Relaxed structures: LaAs

In LaAs, one La atom in 27 was replaced by Sr or Zr. All runs used one cell of 54 atoms, in which the atoms and the lattice relaxed.

Sr substituting for La in LaAs (Fm-3m), 1 in 27, relaxed in PBEsol (VASP):
{"group": "Fm-3m", "cell": {"a": 18.348}, "sites": [["As", "4b", 0, 0, 0.5], ["As", "24e", 0, 0, 0.1702], ["As", "32f", 0.1667, 0.1667, 0.1667], ["As", "48i", 0, 0.1669, 0.3331], ["La", "24e", 0, 0, 0.3335], ["La", "32f", 0.1666, 0.1666, 0.3334], ["La", "48h", 0, 0.1663, 0.1663], ["Sr", "4a", 0, 0, 0]]}

Zr substituting for La in LaAs (Fm-3m), 1 in 27, relaxed in PBEsol (VASP):
{"group": "Fm-3m", "cell": {"a": 18.245}, "sites": [["As", "4b", 0, 0, 0.5], ["As", "24e", 0, 0, 0.1564], ["As", "32f", 0.1665, 0.1665, 0.1665], ["As", "48i", 0, 0.1668, 0.3332], ["La", "24e", 0, 0, 0.3318], ["La", "32f", 0.1667, 0.1667, 0.3333], ["La", "48h", 0, 0.1659, 0.1659], ["Zr", "4a", 0, 0, 0]]}
